Relaxed structures: Co4GeSi3

One point defect at a time was put into Co4GeSi3: Co vacancy (next to 6 Co, 1 Ge and 6 Si); Si-on-Ge antisite. The perfect cell has 32 atoms. Its lattice was held, and the atoms relaxed.

A neutral Co vacancy (next to 6 Co, 1 Ge and 6 Si) in Co4GeSi3 (R3), 32-atom cell, relaxed in PBE (GPAW):
{"group": "R3", "cell": {"a": 12.671, "c": 7.818}, "sites": [["Co", "9b", 0.0096, 0.6302, 0.3851], ["Co", "9b", 0.011, 0.1306, 0.3808], ["Co", "9b", 0.0383, 0.2095, 0.7181], ["Co", "9b", 0.1652, 0.3334, 0.187], ["Co", "9b", 0.1781, 0.4649, 0.7144], ["Ge", "3a", 0, 0, 0.1408], ["Ge", "9b", 0.1672, 0.3345, 0.4904], ["Si", "9b", 0.052, 0.857, 0.9506], ["Si", "9b", 0.0551, 0.355, 0.9468], ["Si", "9b", 0.1354, 0.1119, 0.6129], ["Si", "9b", 0.1445, 0.6988, 0.9494]]}

A neutral Si-on-Ge antisite in Co4GeSi3 (R3), 32-atom cell, relaxed in PBE (GPAW):
{"group": "R3", "cell": {"a": 12.671, "c": 7.818}, "sites": [["Co", "3a", 0, 0, 0.8564], ["Co", "9b", 0.0103, 0.6309, 0.3831], ["Co", "9b", 0.0106, 0.1285, 0.3796], ["Co", "9b", 0.0369, 0.2135, 0.7169], ["Co", "9b", 0.1665, 0.3344, 0.1859], ["Co", "9b", 0.1792, 0.4661, 0.7181], ["Ge", "9b", 0.1665, 0.3334, 0.4902], ["Si", "3a", 0, 0, 0.1559], ["Si", "9b", 0.0536, 0.8558, 0.9492], ["Si", "9b", 0.0545, 0.3551, 0.9474], ["Si", "9b", 0.1341, 0.112, 0.6134], ["Si", "9b", 0.1453, 0.6979, 0.9454]]}
